Crystal record: ReMoS2Se2 (P3m1)

This crystal was modelled from WMoS2Se2 (P3m1; itself made from WSe2 by substitution) by replacing W by Re.

Method
We optimised the atoms and lattice with plane-wave PBE+D3(BJ) in our DFT code, keeping the symmetry. For comparison we relaxed it with rev-vdW-DF2 (VASP).

Computing times, on virtual CPUs of a shared Intel Xeon (Granite Rapids) server
Method | k-points | One run
PBE+D3(BJ) (our DFT code) | 14×14×3 | 78 s on 1 CPU
rev-vdW-DF2 (VASP) | 14×14×3 | not given
SCAN (VASP) | 14×14×3 | not given
One run is the wall time to compute the 6-atom cell from scratch, at fixed geometry with those k-points, plus any analysis of its bands, orbitals and charges, which differs between methods.

A machine-learned potential finds that this structure, once disturbed, distorts and gains at least 22 meV per atom. The density of states is a broadened average over interpolated bands, and can be 20% or more from the value at the Fermi level itself. The formation energy's elemental references include the S8 molecule.

Structure
{"space_group": "P3m1 (No. 156)", "abc_angstrom": [3.184, 3.184, 12.421], "angles": [90, 90, 120], "sites": [["S", "1b", 0.3333, 0.6667, 0.3842], ["S", "1a", 0, 0, 0.6166], ["Se", "1a", 0, 0, 0.8814], ["Se", "1b", 0.3333, 0.6667, 0.1212], ["Mo", "1a", 0, 0, 0.2602], ["Re", "1b", 0.3333, 0.6667, 0.7364]]}

Properties
Property | Method and value
Formation energy (eV/atom) | PBE+D3(BJ) gives −0.548, rev-vdW-DF2 gives −0.547
Volume per atom (Å³) | PBE+D3(BJ) gives 18.18, rev-vdW-DF2 gives 18.84
Bulk modulus (GPa) | PBE+D3(BJ) gives 56
Density of states at E_F (states/eV per atom) | PBE+D3(BJ) gives 0.52, rev-vdW-DF2 gives 0.57
Shear modulus (GPa) | PBE+D3(BJ) gives 39

It has no band gap in PBE+D3(BJ). Local-orbital optB88-vdW in the program CP2K disagrees on the density of states at E_F, giving 0.78 states/eV per atom.